Relaxed structures: ScZn2Ge

One point defect at a time was put into ScZn2Ge: Sc vacancy; Ge vacancy. The perfect cell has 32 atoms. Its lattice was held, and the atoms relaxed.

ScZn2Ge (P4/mmm), relaxed in r2SCAN:
{"group": "P4/mmm", "cell": {"a": 3.943, "c": 4.201}, "sites": [["Ge", "1c", 0.5, 0.5, 0], ["Sc", "1a", 0, 0, 0], ["Zn", "2e", 0, 0.5, 0.5]]}

A neutral Sc vacancy in ScZn2Ge (P4/mmm), 32-atom cell, relaxed in r2SCAN:
{"group": "I4/mmm", "cell": {"a": 11.151, "c": 8.403}, "sites": [["Ge", "8i", 0, 0.2459, 0], ["Ge", "8j", 0, 0.2495, 0.5], ["Sc", "2b", 0, 0, 0.5], ["Sc", "4c", 0, 0.5, 0], ["Sc", "8h", 0.2468, 0.2468, 0.5], ["Zn", "16k", 0.1256, 0.3744, 0.25], ["Zn", "16m", 0.1189, 0.1189, 0.2319]]}

A neutral Sc vacancy in ScZn2Ge (P4/mmm), 32-atom cell, relaxed in PBEsol:
{"group": "I4/mmm", "cell": {"a": 11.067, "c": 8.334}, "sites": [["Ge", "8i", 0, 0.2451, 0], ["Ge", "8j", 0, 0.2496, 0.5], ["Sc", "2b", 0, 0, 0.5], ["Sc", "4c", 0, 0.5, 0], ["Sc", "8h", 0.2472, 0.2472, 0.5], ["Zn", "16k", 0.1256, 0.3744, 0.25], ["Zn", "16m", 0.1195, 0.1195, 0.2343]]}

A neutral Ge vacancy in ScZn2Ge (P4/mmm), 32-atom cell, relaxed in r2SCAN:
{"group": "I4/mmm", "cell": {"a": 11.151, "c": 8.403}, "sites": [["Ge", "2b", 0, 0, 0.5], ["Ge", "4c", 0, 0.5, 0], ["Ge", "8h", 0.2482, 0.2482, 0], ["Sc", "8i", 0, 0.2515, 0], ["Sc", "8j", 0, 0.2499, 0.5], ["Zn", "16k", 0.1247, 0.3753, 0.25], ["Zn", "16m", 0.1206, 0.1206, 0.2467]]}

A neutral Ge vacancy in ScZn2Ge (P4/mmm), 32-atom cell, relaxed in PBEsol:
{"group": "I4/mmm", "cell": {"a": 11.067, "c": 8.334}, "sites": [["Ge", "2b", 0, 0, 0.5], ["Ge", "4c", 0, 0.5, 0], ["Ge", "8h", 0.2484, 0.2484, 0], ["Sc", "8i", 0, 0.2509, 0], ["Sc", "8j", 0, 0.2498, 0.5], ["Zn", "16k", 0.1248, 0.3752, 0.25], ["Zn", "16m", 0.121, 0.121, 0.2469]]}
